Crystal record: Ca2NiB6O12 (R-3)

The starting structure is that of Ba2CdB6O12 (R-3), with Cd replaced by Ni, and Ba replaced by Ca.

Method
VASP relaxed the atoms and the lattice in PBE+U, with PBE PAW potentials (B, O, Ca_pv, Ni_pv), a 520 eV cutoff, Gaussian smearing of 0.05 eV, U = 6.2 eV on Ni d and 4×4×4 k-points along the computed cell's own vectors. r2SCAN was run once at that geometry, with no U, from the same starting spins. The spins are collinear and spin–orbit coupling is left out, so no moment has an orbital part. An atom's moment is the part within a sphere round it, so the atoms' moments needn't add up to the cell's. In a test, such moments on V to Ni lay typically 0.2 to 0.4 μB from measured ordered moments.

Computing times, on virtual CPUs of a shared Intel Xeon server
Method | k-points | Work | Runs | Total CPU time
PBE+U (VASP) | 4×4×4 | 1 cell of 21 atoms, relaxed | 2 | 19 min
r2SCAN (VASP) | 4×4×4 | 1 cell of 21 atoms, fixed geometry | 1 | 31 min
A total includes any relaxation, mostly from another method's geometry, and further runs for band edges, spin states, other properties or references, whose cells and meshes can differ.

The PBE+U formation energy is against the pure elements, each relaxed by the same method but with no U on Ni. It includes the fitted corrections of Wang et al. (2021) that the Materials Project uses: −0.687 eV for each O and −2.541 eV for each Ni. In a test on known compounds, such values lay typically 0.05 eV per atom from measured enthalpies, and over 0.18 in one case of ten. It doesn't show whether the crystal is stable against other compounds.

Structure
The crystal is trigonal (R-3). Its 21-atom cell in extended XYZ format, in Å:
21
Lattice="3.4183 1.9736 5.423 -3.4183 1.9736 5.423 0 -3.9471 5.423" pbc="T T T"
B -0.441 -1.354 6.725
B 1.393 0.295 6.725
B -0.952 1.059 6.725
B 0.441 1.354 9.543
B -1.393 -0.295 9.543
B 0.952 -1.059 9.543
O -0.915 -2.602 6.808
O 2.71 0.509 6.808
O -1.796 2.093 6.808
O 0.915 2.602 9.461
O -2.71 -0.509 9.461
O 1.796 -2.093 9.461
O -1.355 -0.286 6.714
O 0.926 -1.031 6.714
O 0.43 1.317 6.714
O 1.355 0.286 9.555
O -0.926 1.031 9.555
O -0.43 -1.317 9.555
Ca 0 0 3.153
Ca 0 0 13.115
Ni 0 0 0

Spin moments in μB, in the same order of atoms:
PBE+U: 0.00 0.00 0.00 0.00 0.00 0.00 0.02 0.02 0.02 0.02 0.02 0.02 0.00 0.00 0.00 0.00 0.00 0.00 0.00 0.00 1.81
r2SCAN: 0.00 0.00 0.00 0.00 0.00 0.00 0.04 0.04 0.04 0.04 0.04 0.04 0.00 0.00 0.00 0.00 0.00 0.00 0.00 0.00 1.71

Results
Property | Method and value
Net spin moment of the 21-atom cell | PBE+U gives 2.00 μB, r2SCAN gives 2.00 μB
Formation energy | PBE+U gives −2.833 eV/atom
Volume | PBE+U gives 10.45 Å³ per atom

In PBE+U the state given has parallel spins, and a gap at the computed k-points. Its spins started with sizes of 3 μB on Ni. The crystal was relaxed from a start with parallel spins. No other order was tried, so the true one is left open. The relaxation kept the symmetry of the atoms and their starting spins. Any distortions of under 0.02 Å were then averaged out.